Relaxed structures: GeSi3O8

One point defect at a time was put into GeSi3O8: Si vacancy (site 2 of 3); O interstitial. The perfect cell has 36 atoms. Its lattice was held, and the atoms relaxed.

GeSi3O8 (Pmmm), relaxed in PBEsol (GPAW):
{"group": "Pmmm", "cell": {"a": 2.744, "b": 6.027, "c": 6.051}, "sites": [["Ge", "1d", 0.5, 0, 0.5], ["O", "2m", 0, 0.3072, 0], ["O", "2n", 0, 0.2045, 0.5], ["O", "2s", 0.5, 0, 0.1864], ["O", "2t", 0.5, 0.5, 0.3064], ["Si", "1a", 0, 0, 0], ["Si", "1f", 0.5, 0.5, 0], ["Si", "1g", 0, 0.5, 0.5]]}

A neutral Si vacancy (site 2 of 3) in GeSi3O8 (Pmmm), 36-atom cell, spin-polarized, relaxed in PBEsol (GPAW):
{"group": "Pmmm", "cell": {"a": 6.027, "b": 6.051, "c": 8.232}, "sites": [["Ge", "1g", 0, 0.5, 0.5], ["Ge", "2r", 0, 0.5, 0.1657], ["O", "2i", 0.322, 0, 0], ["O", "2k", 0.2062, 0.5, 0], ["O", "2n", 0, 0.186, 0.5], ["O", "2p", 0.5, 0.306, 0.5], ["O", "4u", 0, 0.1946, 0.1812], ["O", "4v", 0.5, 0.3066, 0.1679], ["O", "4w", 0.3089, 0, 0.3348], ["O", "4x", 0.2077, 0.5, 0.335], ["Si", "1d", 0.5, 0, 0.5], ["Si", "1f", 0.5, 0.5, 0], ["Si", "2q", 0, 0, 0.3296], ["Si", "2s", 0.5, 0, 0.1702], ["Si", "2t", 0.5, 0.5, 0.3333]]}

A neutral O interstitial in GeSi3O8 (Pmmm), 36-atom cell, relaxed in PBEsol (GPAW):
37
Lattice="0 0 -6.0271 0 -6.0507 0 -8.2318 0 0" pbc="T T T"
Si -2.837 -6.001 -6.018
O -1.851 -1.264 -5.562
O -8.227 -3.025 -4.854
O -2.762 -3.247 -4.816
O -5.472 -2.999 -4.834
O -8.216 -0.018 -4.276
O -5.46 -6.043 -4.212
O -2.795 -5.947 -4.138
Si -6.829 -6.026 -3.105
Si -1.354 -6.045 -3.054
O -6.816 -4.183 -3.121
O -1.354 -4.201 -3.054
Si -8.207 -3.04 -3.054
Si -5.469 -3.01 -3.054
Si -2.732 -3.039 -3.055
O -1.354 -1.86 -3.054
O -4.082 -1.85 -3.062
Si -4.11 -6.026 -3.004
O -4.122 -4.183 -2.988
O -6.857 -1.85 -3.047
O -8.144 -5.947 -1.97
O -5.479 -6.043 -1.896
O -2.723 -0.018 -1.833
O -8.177 -3.247 -1.293
O -5.467 -2.999 -1.274
O -2.712 -3.025 -1.255
O -0.857 -1.265 -0.546
Si -8.102 -6.002 -0.091
O -4.143 -4.891 -0.064
Ge -6.838 -2.982 -0.053
O -6.776 -1.105 -0.062
Si -5.47 -6.033 -0.041
O -1.353 -5.037 -0.041
O -6.796 -4.891 -0.018
Ge -1.353 -3.193 -0.041
Ge -4.101 -2.982 -0.029
O -4.163 -1.105 -0.02
